Crystal record: Hf3ZrSe5Te3 (Cm)

The starting structure is that of HfSe2 (P-3m1), with 3/8 of the Se replaced by Te and 1/4 of the Hf replaced by Zr in one ordered arrangement.

Method
rVV10: plane-wave DFT (our DFT code), gave the structure
PET-MAD-S 1.6+D3(BJ): machine-learned potential, relaxed for itself
r2SCAN+D3(BJ): meta-GGA DFT (our DFT code), relaxed for itself

Computing times, on virtual CPUs of a shared AMD EPYC server
Method | k-points | One run
rVV10 (our DFT code) | 7×4×2 | 1.9 min on 1 CPU
r2SCAN+D3(BJ) (our DFT code) | 7×4×2 | 44 s on 2 CPUs
HSE06+D3(BJ) (our DFT code) | 3×2×1 | 1.8 min on 1 CPU
PET-MAD-S 1.6+D3(BJ) | n/a | under 1 s on 1 CPU
One run is the wall time to compute the 12-atom cell from scratch, at fixed geometry with those k-points, plus any analysis of its bands, orbitals and charges, which differs between methods. Semilocal runs correct the energies, forces and stresses of HSE06+D3(BJ) (our DFT code) for a coarse k-mesh, and a single run's time leaves them out.

The geometry comes from the rVV10 functional, which tends to make lattice constants too large, by up to about 3%.

Properties
Formation energy (eV/atom): rVV10 gives −1.083, PET-MAD-S 1.6+D3(BJ) gives −1.348, r2SCAN+D3(BJ) gives −1.337
Bulk modulus (GPa): rVV10 gives 30, PET-MAD-S 1.6+D3(BJ) gives 30, r2SCAN+D3(BJ) gives 29
Shear modulus (GPa): rVV10 gives 20, PET-MAD-S 1.6+D3(BJ) gives 21, r2SCAN+D3(BJ) gives 21

The hybrid HSE06+D3(BJ) in the program VASP has no result, as it failed a test of convergence.

Stability
At 0 K, rVV10 finds no imaginary vibration at the zone centre.

Structure
The crystal is monoclinic (Cm). Its primitive cell in extended XYZ format, in Å:
12
Lattice="0 3.8769 0 1.6092 0 -6.5066 -13.4358 -1.9384 -0.0502" pbc="T T T"
Se -1.179 1.938 -1.376
Se -4.302 0 -3.5
Se -10.549 0 -5.019
Se -6.769 0 -6.458
Se -11.303 1.938 -1.748
Zr -5.531 1.938 -4.984
Te -4.796 1.938 -0.227
Te -0.642 0 -4.671
Te -7.885 1.938 -3.253
Hf -11.762 1.938 -6.501
Hf -12.526 0 -3.175
Hf -6.347 0 -1.732

Zr has 4 Se at 2.73 and 2 Te at 2.92 to 2.93 Å.